Relaxed structures: FePtPdNi

Films of FePtPdNi with (100) faces were cut to different thicknesses. Each has the bulk's composition, and bare surfaces. The in-plane lattice was held at the bulk's, and all atoms relaxed.

The (100) surface of FePtPdNi (I-4m2), 3.8 Å film, spin-polarized, relaxed in PBEsol:
8
Lattice="3.7974 0 0 0 7.2219 0 0 0 14.8987" pbc="T T F"
Pd 0 5.435 6.328
Pt 0 1.801 6.617
Ni 1.899 0.09 6.687
Fe 1.899 3.507 6.67
Ni 0 3.701 8.211
Fe 0 7.118 8.229
Pt 1.899 5.412 8.282
Pd 1.899 1.824 8.571

The (100) surface of FePtPdNi (I-4m2), 5.7 Å film, spin-polarized, relaxed in PBEsol:
12
Lattice="3.7974 0 0 0 7.2219 0 0 0 16.7974" pbc="T T F"
Pt 0 1.809 6.525
Pd 0 5.41 6.483
Ni 1.899 0.028 6.621
Fe 1.899 3.579 6.586
Pd 1.899 1.833 8.399
Ni 0 3.624 8.399
Pt 1.899 5.406 8.399
Fe 0 7.204 8.399
Ni 1.899 0.028 10.176
Fe 1.899 3.579 10.211
Pt 0 1.809 10.273
Pd 0 5.41 10.315

The (100) surface of FePtPdNi (I-4m2), 7.6 Å film, spin-polarized, relaxed in PBEsol:
16
Lattice="3.7974 0 0 0 7.2219 0 0 0 18.6961" pbc="T T F"
Pd 0 5.424 6.446
Pt 0 1.801 6.533
Ni 1.899 0.048 6.619
Fe 1.899 3.555 6.621
Ni 0 3.616 8.319
Fe 0 7.218 8.341
Pt 1.899 5.411 8.353
Pd 1.899 1.815 8.458
Pd 0 5.426 10.238
Pt 0 1.8 10.343
Ni 1.899 0.006 10.377
Fe 1.899 3.607 10.355
Ni 0 3.659 12.077
Fe 0 7.166 12.075
Pd 1.899 1.813 12.25
Pt 1.899 5.412 12.163
